Triclinic Y2Ga2I5Cl3 from first principles

This crystal was built from YGaI4 (C2/m) by replacing 37.5% of the I by Cl in an ordered pattern.

Structure relaxed by rVV10 in a DFT program. Also run on that structure: the hybrid HSE06. Relaxed separately: r2SCAN+rVV10.

Computing times, on virtual CPUs of a shared AMD EPYC server
Method | k-points | One run
rVV10 | 4×4×4 | 1.8 min on 2 CPUs
r2SCAN+rVV10 | 4×4×4 | 52 s on 2 CPUs
HSE06 | 2×2×2 | 84 s on 1 CPU
One run is the wall time to compute the 12-atom cell from scratch, at fixed geometry with those k-points, plus any analysis of its bands, orbitals and charges, which differs between methods.

Spin-orbit coupling is left out of the properties listed below, though the crystal holds I. The formation energy's elemental references include the I2 molecule. The geometry comes from the rVV10 functional, which tends to make lattice constants too large, by up to about 3%.

The crystal is triclinic (P1). Its primitive cell in extended XYZ format, in Å:
12
Lattice="7.5251 2.3179 -0.286 3.9288 -1.9181 6.8414 -0.2222 -8.451 -0.0964" pbc="T T T"
Ga 5.884 -4.184 3.271
Ga 5.527 -8.119 3.221
Y 3.881 -1.919 6.748
Y 3.871 -6.139 6.788
Cl 6.108 -6.183 5.554
Cl 3.141 -4.026 5.24
Cl 8.165 -4.109 1.08
I 6.587 -1.932 5.41
I 4.606 -6.083 0.904
I 4.887 -1.925 1.257
I 10.111 -5.819 4.474
I 8.552 0.213 1.65

Property | rVV10 | HSE06 | r2SCAN+rVV10
Band gap (eV) | 1.64 | 2.49 | 1.96
Formation energy (eV/atom) | −1.614 | n/a | −1.641
Volume per atom (Å³) | 36.95 | n/a | 36.78
Bulk modulus (GPa) | 13 | n/a | 11
Harmonic-mean hole mass (m_e) | 0.68 | n/a | 0.76
Shear modulus (GPa) | 6 | n/a | 6

In rVV10 the gap is nearly direct in this ordered cell; the valence edge is mainly I p and Ga s; the conduction edge is mainly Y d.

At 0 K, rVV10 finds no imaginary vibration at the zone centre. Its rVV10 energy of mixing from YGaI4 and YGaCl4 in the C2/m structure is +11 meV/atom.